TiMo3W2PtAl (Pm)

TiMo3W2PtAl was derived from TiMo5PtAl (Pmm2; itself made from Mo3Pt by substitution) by replacing 40% of the Mo by W in an ordered pattern.

Structure relaxed by r2SCAN in our DFT code. Relaxed separately: the machine-learned potential MACE-MPA-0.

Computing times, on virtual CPUs of a shared AMD EPYC server
Method | k-points | One run
r2SCAN (our DFT code) | 7×7×7 | 2.2 min on 1 CPU
r2SCAN-L (VASP) | 7×7×7 | not given
MACE-MPA-0 | n/a | under 1 s on 1 CPU
One run is the wall time to compute the 8-atom cell from scratch, at fixed geometry with those k-points, plus any analysis of its bands, orbitals and charges, which differs between methods.

The density of states is a broadened average over interpolated bands, and can be 20% or more from the value at the Fermi level itself.

{"space_group": "Pm (No. 6)", "abc_angstrom": [4.972, 4.984, 4.989], "angles": [90, 90.1, 90], "sites": [["Al", "1b", 0.5007, 0.5, 0.4962], ["Ti", "1a", 0.5006, 0, 0.2477], ["W", "1a", 0.5004, 0, 0.746], ["Mo", "1b", 0.7436, 0.5, 0.9956], ["W", "1b", 0.2519, 0.5, 0.9922], ["Mo", "2c", 0.001, 0.2521, 0.5065], ["Pt", "1a", 0.0009, 0, 0.0092]]}

Property | Method and value
Formation energy (eV/atom) | r2SCAN gives −0.199, MACE-MPA-0 gives −0.222
Volume per atom (Å³) | r2SCAN gives 15.45, MACE-MPA-0 gives 15.69
Bulk modulus (GPa) | r2SCAN gives 248, MACE-MPA-0 gives 258
Density of states within 0.4 eV of E_F (states/eV per atom) | r2SCAN gives 0.88
Shear modulus (GPa) | r2SCAN gives 107, MACE-MPA-0 gives 104
Debye temperature from elasticity (K) | r2SCAN gives 392, MACE-MPA-0 gives 389

It has no band gap in r2SCAN, and the states at the Fermi level are mainly Mo d and W d.

At 0 K, PBEsol in our DFT code finds no imaginary vibration at the zone centre. Its r2SCAN energy of mixing from TiMo5PtAl and TiW5PtAl in the Pmm2 structure is +6 meV/atom.